Relaxed structures: Ca4PAsBr2

In Ca4PAsBr2, one Br atom in 8 (site 2 of 2) was replaced by Cl, Se or I. All runs used one cell of 32 atoms, in which the atoms and the lattice relaxed.

Ca4PAsBr2 (P2/m), relaxed in PBEsol (GPAW):
{"group": "P2/m", "cell": {"a": 7.322, "b": 4.226, "c": 7.364, "beta": 109.35}, "sites": [["As", "1a", 0, 0, 0], ["Br", "1f", 0, 0.5, 0.5], ["Br", "1g", 0.5, 0, 0.5], ["Ca", "2m", 0.2682, 0, 0.7929], ["Ca", "2n", 0.2403, 0.5, 0.2087], ["P", "1e", 0.5, 0.5, 0]]}

Cl substituting for Br (site 2 of 2) in Ca4PAsBr2 (P2/m), 1 in 8, relaxed in r2SCAN (VASP):
{"group": "C2/m", "cell": {"a": 14.788, "b": 17.07, "c": 8.562, "beta": 125.15}, "sites": [["As", "2a", 0, 0, 0], ["As", "2b", 0, 0.5, 0], ["As", "4g", 0, 0.2489, 0], ["Br", "2d", 0, 0.5, 0.5], ["Br", "4h", 0, 0.25, 0.5], ["Br", "8j", 0.2498, 0.1247, 0.4998], ["Ca", "4i", 0.2373, 0, 0.2053], ["Ca", "4i", 0.2393, 0.5, 0.2097], ["Ca", "8j", 0.0155, 0.1237, 0.7892], ["Ca", "8j", 0.0165, 0.3748, 0.7939], ["Ca", "8j", 0.2368, 0.2494, 0.2056], ["Cl", "2c", 0, 0, 0.5], ["P", "8j", 0.2494, 0.1249, 0.998]]}

Cl substituting for Br (site 2 of 2) in Ca4PAsBr2 (P2/m), 1 in 8, relaxed in PBEsol (GPAW):
{"group": "C2/m", "cell": {"a": 14.626, "b": 16.881, "c": 8.46, "beta": 125.19}, "sites": [["As", "2a", 0, 0, 0], ["As", "2b", 0, 0.5, 0], ["As", "4g", 0, 0.2487, 0], ["Br", "2d", 0, 0.5, 0.5], ["Br", "4h", 0, 0.2501, 0.5], ["Br", "8j", 0.2499, 0.1248, 0.4999], ["Ca", "4i", 0.238, 0, 0.2069], ["Ca", "4i", 0.24, 0.5, 0.2113], ["Ca", "8j", 0.0151, 0.1236, 0.7872], ["Ca", "8j", 0.016, 0.3747, 0.7922], ["Ca", "8j", 0.2375, 0.2494, 0.2072], ["Cl", "2c", 0, 0, 0.5], ["P", "8j", 0.2494, 0.1249, 0.998]]}

Se substituting for Br (site 2 of 2) in Ca4PAsBr2 (P2/m), 1 in 8, spin-polarized, relaxed in r2SCAN (VASP):
{"group": "C2/m", "cell": {"a": 14.846, "b": 16.804, "c": 8.643, "beta": 125.31}, "sites": [["As", "2a", 0, 0, 0], ["As", "2b", 0, 0.5, 0], ["As", "4g", 0, 0.242, 0], ["Br", "2d", 0, 0.5, 0.5], ["Br", "4h", 0, 0.2525, 0.5], ["Br", "8j", 0.2453, 0.3737, 0.499], ["Ca", "4i", 0.241, 0, 0.2082], ["Ca", "4i", 0.2444, 0.5, 0.2171], ["Ca", "8j", 0.0159, 0.3737, 0.7935], ["Ca", "8j", 0.0174, 0.1197, 0.7734], ["Ca", "8j", 0.2374, 0.2481, 0.2067], ["P", "8j", 0.2481, 0.3746, 0.9994], ["Se", "2c", 0, 0, 0.5]]}

Se substituting for Br (site 2 of 2) in Ca4PAsBr2 (P2/m), 1 in 8, spin-polarized, relaxed in PBEsol (GPAW) (doubtful):
{"group": "C2/m", "cell": {"a": 14.66, "b": 16.607, "c": 8.54, "beta": 125.26}, "sites": [["As", "2a", 0, 0, 0], ["As", "2b", 0, 0.5, 0], ["As", "4g", 0, 0.2451, 0], ["Br", "2d", 0, 0.5, 0.5], ["Br", "4h", 0, 0.2523, 0.5], ["Br", "8j", 0.2461, 0.3738, 0.4993], ["Ca", "4i", 0.2393, 0, 0.209], ["Ca", "4i", 0.2467, 0.5, 0.2199], ["Ca", "8j", 0.0155, 0.3739, 0.7891], ["Ca", "8j", 0.0157, 0.1198, 0.7744], ["Ca", "8j", 0.238, 0.249, 0.2087], ["P", "8j", 0.2484, 0.3746, 0.9988], ["Se", "2c", 0, 0, 0.5]]}

I substituting for Br (site 2 of 2) in Ca4PAsBr2 (P2/m), 1 in 8, relaxed in r2SCAN (VASP):
{"group": "C2/m", "cell": {"a": 14.843, "b": 17.133, "c": 8.648, "beta": 124.87}, "sites": [["As", "2a", 0, 0, 0], ["As", "2b", 0, 0.5, 0], ["As", "4g", 0, 0.2519, 0], ["Br", "2d", 0, 0.5, 0.5], ["Br", "4h", 0, 0.2502, 0.5], ["Br", "8j", 0.2491, 0.3744, 0.4996], ["Ca", "4i", 0.233, 0.5, 0.198], ["Ca", "4i", 0.2365, 0, 0.2061], ["Ca", "8j", 0.0159, 0.3753, 0.7915], ["Ca", "8j", 0.0179, 0.1271, 0.7998], ["Ca", "8j", 0.2372, 0.251, 0.2054], ["I", "2c", 0, 0, 0.5], ["P", "8j", 0.2489, 0.3747, 0.9966]]}

I substituting for Br (site 2 of 2) in Ca4PAsBr2 (P2/m), 1 in 8, relaxed in PBEsol (GPAW):
{"group": "C2/m", "cell": {"a": 14.678, "b": 16.94, "c": 8.544, "beta": 124.91}, "sites": [["As", "2a", 0, 0, 0], ["As", "2b", 0, 0.5, 0], ["As", "4g", 0, 0.2522, 0], ["Br", "2d", 0, 0.5, 0.5], ["Br", "4h", 0, 0.2501, 0.5], ["Br", "8j", 0.2495, 0.3746, 0.4998], ["Ca", "4i", 0.2337, 0.5, 0.1997], ["Ca", "4i", 0.237, 0, 0.2076], ["Ca", "8j", 0.0155, 0.3754, 0.7897], ["Ca", "8j", 0.0173, 0.1272, 0.798], ["Ca", "8j", 0.2379, 0.251, 0.2069], ["I", "2c", 0, 0, 0.5], ["P", "8j", 0.249, 0.3748, 0.9967]]}
